Relaxed structures: Ba3Tm2O5Cl2

One point defect at a time was put into Ba3Tm2O5Cl2: Ba vacancy (12-fold site); Ba-on-Tm antisite. The perfect cell has 24 atoms. Its lattice was held, and the atoms relaxed.

A neutral Ba vacancy (12-fold site) in Ba3Tm2O5Cl2 (I4/mmm), 24-atom cell, spin-polarized, relaxed in PBEsol:
{"group": "Cmmm", "cell": {"a": 6.13, "b": 24.617, "c": 6.13}, "sites": [["Ba", "2c", 0, 0.5, 0.5], ["Ba", "4i", 0, 0.1597, 0], ["Ba", "4j", 0, 0.3344, 0.5], ["Cl", "4i", 0, 0.2951, 0], ["Cl", "4j", 0, 0.2041, 0.5], ["O", "2b", 0, 0.5, 0], ["O", "2d", 0, 0, 0.5], ["O", "16r", 0.2416, 0.401, 0.2586], ["Tm", "4i", 0, 0.4168, 0], ["Tm", "4j", 0, 0.0833, 0.5]]}
